Relaxed structures: AlPO4

In AlPO4, every P atom was replaced by N, As or Sb. Each began in the structure of AlPO4, and the atoms and the lattice relaxed within its symmetry.

AlPO4 (P3121), relaxed in r2SCAN (VASP):
{"group": "P3_121", "cell": {"a": 4.951, "c": 10.968}, "sites": [["Al", "3a", 0, 0.4661, "2/3"], ["O", "6c", 0.1242, 0.7072, 0.2689], ["O", "6c", 0.1571, 0.7424, 0.7829], ["P", "3b", 0, 0.466, "1/6"]]}

AlNO4 (P3121), relaxed in r2SCAN (VASP):
{"group": "P3_121", "cell": {"a": 4.421, "c": 10.462}, "sites": [["Al", "3a", 0, 0.4639, "2/3"], ["N", "3b", 0, 0.4634, "1/6"], ["O", "6c", 0.0574, 0.669, 0.2717], ["O", "6c", 0.139, 0.7186, 0.8087]]}

AlAsO4 (P3121), relaxed in r2SCAN (VASP):
{"group": "P3_121", "cell": {"a": 5.036, "c": 11.282}, "sites": [["Al", "3a", 0, 0.4568, "2/3"], ["As", "3b", 0, 0.4547, "1/6"], ["O", "6c", 0.1078, 0.7012, 0.2815], ["O", "6c", 0.1153, 0.7119, 0.7867]]}

AlSbO4 (P3121), relaxed in r2SCAN (VASP):
{"group": "P3_121", "cell": {"a": 5.191, "c": 11.794}, "sites": [["Al", "3a", 0, 0.4479, "2/3"], ["O", "6c", 0.0831, 0.6848, 0.7841], ["O", "6c", 0.1037, 0.7024, 0.2915], ["Sb", "3b", 0, 0.446, "1/6"]]}

AlAsO4 (P3121), held on the lattice of AlPO4, relaxed in r2SCAN (VASP):
{"group": "P3_121", "cell": {"a": 4.951, "c": 10.967}, "sites": [["Al", "3a", 0, 0.4482, "2/3"], ["As", "3b", 0, 0.4453, "1/6"], ["O", "6c", 0.0921, 0.6899, 0.286], ["O", "6c", 0.0976, 0.7024, 0.7908]]}
